WTa3N4 (P-3m1)

WTa3N4 was built from WMo3N4 (P-3m1; itself made from MoN by substitution) by replacing Mo by Ta.

VASP relaxed the cell in LDA, with PBE PAW potentials (N, Ta_pv, W_sv), a 520 eV cutoff, Gaussian smearing of 0.1 eV. A copy was also relaxed with the machine-learned potential PET-OMAD-S.

Computing times, on virtual CPUs of a shared server
Method | k-points | One run
LDA (VASP) | 14×14×3 | 1.8 min on 1 CPU
SCAN (VASP) | 14×14×3 | 4.2 min on 2 CPUs
PET-OMAD-S | n/a | under 1 s on 1 CPU
One run is the wall time to compute the 8-atom cell from scratch, at fixed geometry with those k-points, plus any analysis of its bands, orbitals and charges, which differs between methods.

The density of states is a broadened average over interpolated bands, and can be 20% or more from the value at the Fermi level itself.

data_WTa3N4
_symmetry_space_group_name_H-M 'P-3m1'
_symmetry_Int_Tables_number 164
_cell_length_a 2.88
_cell_length_b 2.88
_cell_length_c 11.507
_cell_angle_alpha 90
_cell_angle_beta 90
_cell_angle_gamma 120
loop_
_atom_site_label
_atom_site_fract_x
_atom_site_fract_y
_atom_site_fract_z
N1 0.6667 0.3333 0.3751
N2 0.6667 0.3333 0.1293
Ta1 0 0 0.2518
Ta2 0 0 0
W1 0 0 0.5

At 0 K, PET-OMAD-S finds it unstable, with imaginary vibration in a supercell of 32 atoms (down to 108i cm⁻¹).

Method | Formation energy (eV/atom) | Volume per atom (Å³) | Bulk modulus (GPa) | Density of states at E_F (states/eV per atom)
LDA | −1.258 | 10.33 | n/a | 0.24
PET-OMAD-S | −1.046 | 10.47 | 333 | n/a

It has no band gap in LDA, and the states at the Fermi level are mainly Ta d and W d.